Relaxed structures: Rh3Co

A uniaxial stress strained Rh3Co along [110]. Positive strain is tensile. The atoms and the rest of the lattice relaxed, so that the only stress is the imposed one.

Rh3Co (Pm-3m), spin-polarized, relaxed in PBEsol (VASP):
{"group": "Pm-3m", "cell": {"a": 3.722}, "sites": [["Co", "1a", 0, 0, 0], ["Rh", "3c", 0, 0.5, 0.5]]}

Rh3Co (Pm-3m), spin-polarized, relaxed in LDA (GPAW) (doubtful):
{"group": "Pm-3m", "cell": {"a": 3.681}, "sites": [["Co", "1a", 0, 0, 0], ["Rh", "3c", 0, 0.5, 0.5]]}

Rh3Co (Pm-3m), spin-polarized, relaxed in OFR2 (VASP):
{"group": "Pm-3m", "cell": {"a": 3.73}, "sites": [["Co", "1a", 0, 0, 0], ["Rh", "3c", 0, 0.5, 0.5]]}

Rh3Co (Pm-3m), -1.5% uniaxial strain along [110], spin-polarized, relaxed in PBEsol (VASP):
{"group": "Cmmm", "cell": {"a": 5.185, "b": 5.268, "c": 3.748}, "sites": [["Co", "2a", 0, 0, 0], ["Rh", "2b", 0, 0.5, 0], ["Rh", "4f", 0.25, 0.25, 0.5]]}

Rh3Co (Pm-3m), -0.75% uniaxial strain along [110], spin-polarized, relaxed in PBEsol (VASP):
{"group": "Cmmm", "cell": {"a": 5.225, "b": 5.266, "c": 3.735}, "sites": [["Co", "2a", 0, 0, 0], ["Rh", "2b", 0, 0.5, 0], ["Rh", "4f", 0.25, 0.25, 0.5]]}

Rh3Co (Pm-3m), +0.75% uniaxial strain along [110], spin-polarized, relaxed in PBEsol (VASP):
{"group": "Cmmm", "cell": {"a": 5.262, "b": 5.304, "c": 3.71}, "sites": [["Co", "2a", 0, 0, 0], ["Rh", "2b", 0, 0.5, 0], ["Rh", "4f", 0.25, 0.25, 0.5]]}

Rh3Co (Pm-3m), +1.5% uniaxial strain along [110], spin-polarized, relaxed in PBEsol (VASP):
{"group": "Cmmm", "cell": {"a": 5.26, "b": 5.343, "c": 3.697}, "sites": [["Co", "2a", 0, 0, 0], ["Rh", "2b", 0, 0.5, 0], ["Rh", "4f", 0.25, 0.25, 0.5]]}

Rh3Co (Pm-3m), +1.5% uniaxial strain along [110], spin-polarized, relaxed in LDA (GPAW) (doubtful):
{"group": "Cmmm", "cell": {"a": 5.2, "b": 5.284, "c": 3.658}, "sites": [["Co", "2a", 0, 0, 0], ["Rh", "2b", 0, 0.5, 0], ["Rh", "4f", 0.25, 0.25, 0.5]]}

Rh3Co (Pm-3m), +1.5% uniaxial strain along [110], spin-polarized, relaxed in OFR2 (VASP):
{"group": "Cmmm", "cell": {"a": 5.272, "b": 5.354, "c": 3.703}, "sites": [["Co", "2a", 0, 0, 0], ["Rh", "2b", 0, 0.5, 0], ["Rh", "4f", 0.25, 0.25, 0.5]]}

Rh3Co (Pm-3m), +1.5% uniaxial strain along [110], other dimensions held, spin-polarized, relaxed in PBEsol (VASP):
{"group": "Cmmm", "cell": {"a": 5.264, "b": 5.343, "c": 3.722}, "sites": [["Co", "2a", 0, 0, 0], ["Rh", "2b", 0, 0.5, 0], ["Rh", "4f", 0.25, 0.25, 0.5]]}
